Relaxed structures: Zn6S5Te

A uniaxial stress strained Zn6S5Te along [010]. Positive strain is tensile. Indices refer to the conventional cell of the ordered crystal (Cm). On the cubic axes of the simpler crystal in which S and Te aren't told apart, [010] is of the type <110>. The atoms and the rest of the lattice relaxed, so that the only stress is the imposed one.

Zn6S5Te (Cm), relaxed in HSE06:
{"group": "Cm", "cell": {"a": 20.374, "b": 3.925, "c": 6.792, "beta": 109.39}, "sites": [["S", "2a", 0.1222, 0.5, 0.6177], ["S", "2a", 0.1226, 0, 0.1272], ["S", "2a", 0.2914, 0, 0.6228], ["S", "2a", 0.4606, 0.5, 0.632], ["S", "2a", 0.4623, 0, 0.1259], ["Te", "2a", 0.2905, 0.5, 0.1246], ["Zn", "2a", 0.0013, 0, 0.0036], ["Zn", "2a", 0.1554, 0.5, 0.9867], ["Zn", "2a", 0.1662, 0, 0.502], ["Zn", "2a", 0.3377, 0.5, 0.5265], ["Zn", "2a", 0.3413, 0, 0.9832], ["Zn", "2a", 0.4984, 0, 0.4978]]}

Zn6S5Te (Cm), relaxed in PBEsol:
{"group": "Cm", "cell": {"a": 20.114, "b": 3.876, "c": 6.704, "beta": 109.38}, "sites": [["S", "2a", 0.1221, 0.5, 0.6174], ["S", "2a", 0.1227, 0, 0.1277], ["S", "2a", 0.2912, 0, 0.6222], ["S", "2a", 0.4607, 0.5, 0.6324], ["S", "2a", 0.4624, 0, 0.126], ["Te", "2a", 0.2904, 0.5, 0.1246], ["Zn", "2a", 0.0013, 0, 0.0039], ["Zn", "2a", 0.1551, 0.5, 0.9862], ["Zn", "2a", 0.1662, 0, 0.5022], ["Zn", "2a", 0.3378, 0.5, 0.5273], ["Zn", "2a", 0.3416, 0, 0.9825], ["Zn", "2a", 0.4982, 0, 0.4977]]}

Zn6S5Te (Cm), relaxed in r2SCAN+D4:
{"group": "Cm", "cell": {"a": 20.163, "b": 3.887, "c": 6.722, "beta": 109.36}, "sites": [["S", "2a", 0.1222, 0.5, 0.6174], ["S", "2a", 0.1226, 0, 0.1275], ["S", "2a", 0.2913, 0, 0.6225], ["S", "2a", 0.4607, 0.5, 0.6323], ["S", "2a", 0.4625, 0, 0.126], ["Te", "2a", 0.2905, 0.5, 0.1246], ["Zn", "2a", 0.0013, 0, 0.0038], ["Zn", "2a", 0.1552, 0.5, 0.9863], ["Zn", "2a", 0.1662, 0, 0.5021], ["Zn", "2a", 0.3378, 0.5, 0.527], ["Zn", "2a", 0.3416, 0, 0.9828], ["Zn", "2a", 0.4983, 0, 0.4978]]}

Zn6S5Te (Cm), -1% uniaxial strain along [010], relaxed in HSE06:
{"group": "Cm", "cell": {"a": 20.398, "b": 3.886, "c": 6.818, "beta": 109.29}, "sites": [["S", "2a", 0.1221, 0.5, 0.6261], ["S", "2a", 0.1225, 0, 0.1174], ["S", "2a", 0.2912, 0, 0.9593], ["S", "2a", 0.4605, 0.5, 0.2885], ["S", "2a", 0.4622, 0, 0.7979], ["Te", "2a", 0.2904, 0.5, 0.4558], ["Zn", "2a", 0.0015, 0, 0.9995], ["Zn", "2a", 0.1556, 0.5, 0.325], ["Zn", "2a", 0.1663, 0, 0.8308], ["Zn", "2a", 0.3378, 0.5, 0.1498], ["Zn", "2a", 0.3415, 0, 0.7004], ["Zn", "2a", 0.4985, 0, 0.4993]]}

Zn6S5Te (Cm), -1% uniaxial strain along [010], relaxed in PBEsol:
{"group": "Cm", "cell": {"a": 20.141, "b": 3.837, "c": 6.731, "beta": 109.29}, "sites": [["S", "2a", 0.122, 0.5, 0.6262], ["S", "2a", 0.1226, 0, 0.1172], ["S", "2a", 0.291, 0, 0.9595], ["S", "2a", 0.4606, 0.5, 0.2882], ["S", "2a", 0.4623, 0, 0.7979], ["Te", "2a", 0.2903, 0.5, 0.4556], ["Zn", "2a", 0.0015, 0, 0.9994], ["Zn", "2a", 0.1553, 0.5, 0.325], ["Zn", "2a", 0.1663, 0, 0.8308], ["Zn", "2a", 0.338, 0.5, 0.1493], ["Zn", "2a", 0.3418, 0, 0.7016], ["Zn", "2a", 0.4983, 0, 0.4991]]}

Zn6S5Te (Cm), -1% uniaxial strain along [010], relaxed in r2SCAN:
{"group": "Cm", "cell": {"a": 20.27, "b": 3.864, "c": 6.774, "beta": 109.3}, "sites": [["S", "2a", 0.122, 0.5, 0.6262], ["S", "2a", 0.1225, 0, 0.1172], ["S", "2a", 0.2912, 0, 0.9593], ["S", "2a", 0.4605, 0.5, 0.2883], ["S", "2a", 0.4622, 0, 0.798], ["Te", "2a", 0.2904, 0.5, 0.4559], ["Zn", "2a", 0.0015, 0, 0.9994], ["Zn", "2a", 0.1555, 0.5, 0.3249], ["Zn", "2a", 0.1663, 0, 0.8309], ["Zn", "2a", 0.3379, 0.5, 0.1496], ["Zn", "2a", 0.3416, 0, 0.7009], ["Zn", "2a", 0.4984, 0, 0.4993]]}

Zn6S5Te (Cm), -1% uniaxial strain along [010], relaxed in r2SCAN+D4:
{"group": "Cm", "cell": {"a": 20.192, "b": 3.848, "c": 6.748, "beta": 109.3}, "sites": [["S", "2a", 0.122, 0.5, 0.6263], ["S", "2a", 0.1225, 0, 0.1172], ["S", "2a", 0.2911, 0, 0.9594], ["S", "2a", 0.4606, 0.5, 0.2882], ["S", "2a", 0.4623, 0, 0.798], ["Te", "2a", 0.2904, 0.5, 0.4558], ["Zn", "2a", 0.0015, 0, 0.9994], ["Zn", "2a", 0.1554, 0.5, 0.3249], ["Zn", "2a", 0.1663, 0, 0.8309], ["Zn", "2a", 0.3379, 0.5, 0.1495], ["Zn", "2a", 0.3417, 0, 0.7013], ["Zn", "2a", 0.4984, 0, 0.4992]]}

Zn6S5Te (Cm), +1% uniaxial strain along [010], relaxed in HSE06:
{"group": "Cm", "cell": {"a": 20.296, "b": 3.965, "c": 6.766, "beta": 109.07}, "sites": [["S", "2a", 0.1224, 0.5, 0.6175], ["S", "2a", 0.1227, 0, 0.1268], ["S", "2a", 0.2915, 0, 0.6225], ["S", "2a", 0.4607, 0.5, 0.6315], ["S", "2a", 0.4624, 0, 0.1253], ["Te", "2a", 0.2906, 0.5, 0.1244], ["Zn", "2a", 0.0011, 0, 0.0038], ["Zn", "2a", 0.1553, 0.5, 0.9871], ["Zn", "2a", 0.1661, 0, 0.5023], ["Zn", "2a", 0.3376, 0.5, 0.5271], ["Zn", "2a", 0.3412, 0, 0.9838], ["Zn", "2a", 0.4983, 0, 0.498]]}

Zn6S5Te (Cm), +1% uniaxial strain along [010], relaxed in PBEsol:
{"group": "Cm", "cell": {"a": 20.034, "b": 3.915, "c": 6.678, "beta": 109.04}, "sites": [["S", "2a", 0.1223, 0.5, 0.6171], ["S", "2a", 0.1228, 0, 0.1273], ["S", "2a", 0.2914, 0, 0.6218], ["S", "2a", 0.4608, 0.5, 0.6318], ["S", "2a", 0.4626, 0, 0.1254], ["Te", "2a", 0.2906, 0.5, 0.1244], ["Zn", "2a", 0.0012, 0, 0.004], ["Zn", "2a", 0.155, 0.5, 0.9867], ["Zn", "2a", 0.1662, 0, 0.5025], ["Zn", "2a", 0.3377, 0.5, 0.528], ["Zn", "2a", 0.3414, 0, 0.9831], ["Zn", "2a", 0.4982, 0, 0.4979]]}

Zn6S5Te (Cm), +1% uniaxial strain along [010], relaxed in r2SCAN:
{"group": "Cm", "cell": {"a": 20.162, "b": 3.942, "c": 6.722, "beta": 109.03}, "sites": [["S", "2a", 0.1224, 0.5, 0.6173], ["S", "2a", 0.1226, 0, 0.1269], ["S", "2a", 0.2915, 0, 0.6224], ["S", "2a", 0.4608, 0.5, 0.6317], ["S", "2a", 0.4625, 0, 0.1253], ["Te", "2a", 0.2907, 0.5, 0.1243], ["Zn", "2a", 0.0011, 0, 0.0039], ["Zn", "2a", 0.1551, 0.5, 0.987], ["Zn", "2a", 0.1662, 0, 0.5023], ["Zn", "2a", 0.3376, 0.5, 0.5275], ["Zn", "2a", 0.3413, 0, 0.9835], ["Zn", "2a", 0.4983, 0, 0.4979]]}

Zn6S5Te (Cm), +1% uniaxial strain along [010], relaxed in r2SCAN+D4:
{"group": "Cm", "cell": {"a": 20.082, "b": 3.926, "c": 6.695, "beta": 109.01}, "sites": [["S", "2a", 0.0374, 0.5, 0.8746], ["S", "2a", 0.0392, 0, 0.3682], ["S", "2a", 0.2086, 0.5, 0.3778], ["S", "2a", 0.3773, 0.5, 0.8729], ["S", "2a", 0.3777, 0, 0.3829], ["Te", "2a", 0.2094, 0, 0.8757], ["Zn", "2a", 0.0018, 0.5, 0.5021], ["Zn", "2a", 0.1586, 0.5, 0.0166], ["Zn", "2a", 0.1624, 0, 0.4723], ["Zn", "2a", 0.3338, 0.5, 0.4976], ["Zn", "2a", 0.345, 0, 0.0132], ["Zn", "2a", 0.4989, 0.5, 0.996]]}

Zn6S5Te (Cm), +2% uniaxial strain along [010], relaxed in HSE06:
{"group": "Cm", "cell": {"a": 20.217, "b": 4.004, "c": 6.74, "beta": 108.73}, "sites": [["S", "2a", 0.1226, 0.5, 0.6172], ["S", "2a", 0.1227, 0, 0.1265], ["S", "2a", 0.2917, 0, 0.6222], ["S", "2a", 0.4608, 0.5, 0.631], ["S", "2a", 0.4626, 0, 0.1248], ["Te", "2a", 0.2908, 0.5, 0.1241], ["Zn", "2a", 0.001, 0, 0.004], ["Zn", "2a", 0.1551, 0.5, 0.9876], ["Zn", "2a", 0.1661, 0, 0.5025], ["Zn", "2a", 0.3374, 0.5, 0.5278], ["Zn", "2a", 0.341, 0, 0.9843], ["Zn", "2a", 0.4983, 0, 0.4981]]}

Zn6S5Te (Cm), +2% uniaxial strain along [010], relaxed in PBEsol:
{"group": "Cm", "cell": {"a": 19.954, "b": 3.953, "c": 6.651, "beta": 108.69}, "sites": [["S", "2a", 0.1225, 0.5, 0.6168], ["S", "2a", 0.1229, 0, 0.1269], ["S", "2a", 0.2915, 0, 0.6215], ["S", "2a", 0.4609, 0.5, 0.6312], ["S", "2a", 0.4627, 0, 0.1248], ["Te", "2a", 0.2907, 0.5, 0.1241], ["Zn", "2a", 0.001, 0, 0.0042], ["Zn", "2a", 0.1548, 0.5, 0.9872], ["Zn", "2a", 0.1661, 0, 0.5028], ["Zn", "2a", 0.3376, 0.5, 0.5287], ["Zn", "2a", 0.3412, 0, 0.9837], ["Zn", "2a", 0.4981, 0, 0.4981]]}

Zn6S5Te (Cm), +2% uniaxial strain along [010], relaxed in r2SCAN:
{"group": "Cm", "cell": {"a": 20.082, "b": 3.981, "c": 6.695, "beta": 108.68}, "sites": [["S", "2a", 0.1225, 0.5, 0.617], ["S", "2a", 0.1227, 0, 0.1266], ["S", "2a", 0.2917, 0, 0.6221], ["S", "2a", 0.4609, 0.5, 0.6312], ["S", "2a", 0.4626, 0, 0.1247], ["Te", "2a", 0.2908, 0.5, 0.124], ["Zn", "2a", 0.0009, 0, 0.004], ["Zn", "2a", 0.1549, 0.5, 0.9875], ["Zn", "2a", 0.1661, 0, 0.5025], ["Zn", "2a", 0.3375, 0.5, 0.5281], ["Zn", "2a", 0.3411, 0, 0.9841], ["Zn", "2a", 0.4982, 0, 0.498]]}

Zn6S5Te (Cm), +2% uniaxial strain along [010], relaxed in r2SCAN+D4:
{"group": "Cm", "cell": {"a": 20.001, "b": 3.965, "c": 6.668, "beta": 108.65}, "sites": [["S", "2a", 0.1225, 0.5, 0.6168], ["S", "2a", 0.1228, 0, 0.1267], ["S", "2a", 0.2916, 0, 0.6219], ["S", "2a", 0.4609, 0.5, 0.6312], ["S", "2a", 0.4627, 0, 0.1248], ["Te", "2a", 0.2907, 0.5, 0.124], ["Zn", "2a", 0.0009, 0, 0.0041], ["Zn", "2a", 0.1548, 0.5, 0.9873], ["Zn", "2a", 0.1661, 0, 0.5027], ["Zn", "2a", 0.3375, 0.5, 0.5284], ["Zn", "2a", 0.3412, 0, 0.984], ["Zn", "2a", 0.4982, 0, 0.4981]]}

Zn6S5Te (Cm), +2% uniaxial strain along [010], other dimensions held, relaxed in HSE06:
{"group": "Cm", "cell": {"a": 20.374, "b": 4.004, "c": 6.792, "beta": 109.39}, "sites": [["S", "2a", 0.1225, 0.5, 0.6175], ["S", "2a", 0.1227, 0, 0.1265], ["S", "2a", 0.2917, 0, 0.6222], ["S", "2a", 0.4608, 0.5, 0.6311], ["S", "2a", 0.4625, 0, 0.1248], ["Te", "2a", 0.2909, 0.5, 0.1238], ["Zn", "2a", 0.001, 0, 0.004], ["Zn", "2a", 0.1553, 0.5, 0.9879], ["Zn", "2a", 0.166, 0, 0.5026], ["Zn", "2a", 0.3374, 0.5, 0.5273], ["Zn", "2a", 0.3409, 0, 0.9843], ["Zn", "2a", 0.4983, 0, 0.4982]]}

Zn6S5Te (Cm), +2% uniaxial strain along [010], other dimensions held, relaxed in PBEsol:
{"group": "Cm", "cell": {"a": 20.114, "b": 3.953, "c": 6.704, "beta": 109.38}, "sites": [["S", "2a", 0.1225, 0.5, 0.6171], ["S", "2a", 0.1229, 0, 0.1269], ["S", "2a", 0.2916, 0, 0.6215], ["S", "2a", 0.4609, 0.5, 0.6313], ["S", "2a", 0.4626, 0, 0.1249], ["Te", "2a", 0.2908, 0.5, 0.1238], ["Zn", "2a", 0.001, 0, 0.0042], ["Zn", "2a", 0.155, 0.5, 0.9875], ["Zn", "2a", 0.166, 0, 0.5028], ["Zn", "2a", 0.3375, 0.5, 0.5281], ["Zn", "2a", 0.3412, 0, 0.9837], ["Zn", "2a", 0.4981, 0, 0.4982]]}

Zn6S5Te (Cm), +2% uniaxial strain along [010], other dimensions held, relaxed in r2SCAN:
{"group": "Cm", "cell": {"a": 20.242, "b": 3.981, "c": 6.749, "beta": 109.37}, "sites": [["S", "2a", 0.1225, 0.5, 0.6173], ["S", "2a", 0.1227, 0, 0.1266], ["S", "2a", 0.2917, 0, 0.6221], ["S", "2a", 0.4608, 0.5, 0.6313], ["S", "2a", 0.4626, 0, 0.1247], ["Te", "2a", 0.2909, 0.5, 0.1237], ["Zn", "2a", 0.001, 0, 0.0041], ["Zn", "2a", 0.1551, 0.5, 0.9878], ["Zn", "2a", 0.166, 0, 0.5026], ["Zn", "2a", 0.3374, 0.5, 0.5276], ["Zn", "2a", 0.3411, 0, 0.9841], ["Zn", "2a", 0.4982, 0, 0.4981]]}

Zn6S5Te (Cm), +2% uniaxial strain along [010], other dimensions held, relaxed in r2SCAN+D4:
{"group": "Cm", "cell": {"a": 20.163, "b": 3.965, "c": 6.722, "beta": 109.36}, "sites": [["S", "2a", 0.1225, 0.5, 0.6172], ["S", "2a", 0.1228, 0, 0.1267], ["S", "2a", 0.2916, 0, 0.6218], ["S", "2a", 0.4609, 0.5, 0.6313], ["S", "2a", 0.4627, 0, 0.1248], ["Te", "2a", 0.2908, 0.5, 0.1237], ["Zn", "2a", 0.001, 0, 0.0042], ["Zn", "2a", 0.155, 0.5, 0.9876], ["Zn", "2a", 0.166, 0, 0.5028], ["Zn", "2a", 0.3375, 0.5, 0.5278], ["Zn", "2a", 0.3411, 0, 0.9839], ["Zn", "2a", 0.4982, 0, 0.4982]]}
